Relaxed structures: InScN2

In InScN2, every Sc atom was replaced by B or Ga. Each began in the structure of InScN2, and the atoms and the lattice relaxed within its symmetry.

InScN2 (P3m1), relaxed in SCAN (GPAW):
{"group": "P3m1", "cell": {"a": 3.54, "c": 5.467}, "sites": [["In", "1c", "2/3", "1/3", 0.5024], ["N", "1b", "1/3", "2/3", 0.6246], ["N", "1c", "2/3", "1/3", 0.1043], ["Sc", "1b", "1/3", "2/3", 0.0087]]}

InBN2 (P3m1), unstable to distortion according to a learned potential, relaxed in r2SCAN (VASP):
{"group": "P3m1", "cell": {"a": 3.068, "c": 5.181}, "sites": [["B", "1b", "1/3", "2/3", 0.9749], ["In", "1c", "2/3", "1/3", 0.4893], ["N", "1b", "1/3", "2/3", 0.6951], ["N", "1c", "2/3", "1/3", 0.0808]]}

InGaN2 (P3m1), relaxed in SCAN (GPAW):
{"group": "P3m1", "cell": {"a": 3.367, "c": 5.505}, "sites": [["Ga", "1b", "1/3", "2/3", 0.9961], ["In", "1c", "2/3", "1/3", 0.4983], ["N", "1b", "1/3", "2/3", 0.6419], ["N", "1c", "2/3", "1/3", 0.1037]]}

InGaN2 (P3m1), held on the lattice of InScN2, relaxed in r2SCAN (VASP):
{"group": "P3m1", "cell": {"a": 3.553, "c": 5.494}, "sites": [["Ga", "1b", "1/3", "2/3", 0.9957], ["In", "1c", "2/3", "1/3", 0.5053], ["N", "1b", "1/3", "2/3", 0.6388], ["N", "1c", "2/3", "1/3", 0.1001]]}

InGaN2 (P3m1), held on the lattice of InScN2, relaxed in PBE (VASP):
{"group": "P3m1", "cell": {"a": 3.565, "c": 5.558}, "sites": [["Ga", "1b", "1/3", "2/3", 0.9954], ["In", "1c", "2/3", "1/3", 0.5039], ["N", "1b", "1/3", "2/3", 0.6395], ["N", "1c", "2/3", "1/3", 0.1011]]}
